Crystal record: FePtPd6 (Cmcm)

This crystal was modelled from FePtNi6 (Cmcm; itself made from Ni3Fe by substitution) by replacing Ni by Pd.

Method
We optimised the atoms and lattice with plane-wave PBEsol in VASP, keeping the symmetry. We then ran r2SCAN (our DFT code) on the result. For comparison we relaxed it with the machine-learned potential PET-OMat-S.

Computing times, on virtual CPUs of a shared Intel Xeon (Granite Rapids) server
Method | k-points | One run
PBEsol (VASP) | 6×6×7 | not given
r2SCAN (our DFT code) | 6×6×7 | 92 s on 12 CPUs
PET-OMat-S | n/a | under 1 s on 1 CPU
One run is the wall time to compute the 16-atom cell from scratch, at fixed geometry with those k-points, plus any analysis of its bands, orbitals and charges, which differs between methods.

The density of states is a broadened average over interpolated bands, and can be 20% or more from the value at the Fermi level itself. Bulk FePtPd6 was computed with parallel spins. At its relaxed geometry under PBEsol, one antiparallel start ends about 50 meV per magnetic atom higher, and no other order was tried.

Structure
{"space_group": "Cmcm (No. 63)", "abc_angstrom": [7.705, 10.912, 5.454], "angles": [90, 90, 90], "sites": [["Fe", "4c", 0, 0.1226, 0.25], ["Pd", "4c", 0, 0.1222, 0.75], ["Pd", "8d", 0.25, 0.25, 0], ["Pd", "4c", 0, 0.3728, 0.25], ["Pd", "8e", 0.2447, 0, 0], ["Pt", "4c", 0, 0.6263, 0.25]]}

Stability
At 0 K, PET-OMat-S finds no imaginary vibration at the zone centre.

Properties
Property | PBEsol | PET-OMat-S | r2SCAN
Formation energy (eV/atom) | −0.054 | −0.075 | n/a
Spin moment per atom (μB) | 0.64 | n/a | 0.73
Volume per atom (Å³) | 14.33 | 14.99 | n/a
Bulk modulus (GPa) | n/a | 131 | n/a
Density of states within 0.4 eV of E_F (states/eV per atom) | 1.17 | n/a | 0.92

It has no band gap in PBEsol, and the states at the Fermi level are mainly Pd d. The force field EAM disagrees on the bulk modulus, giving 197 GPa.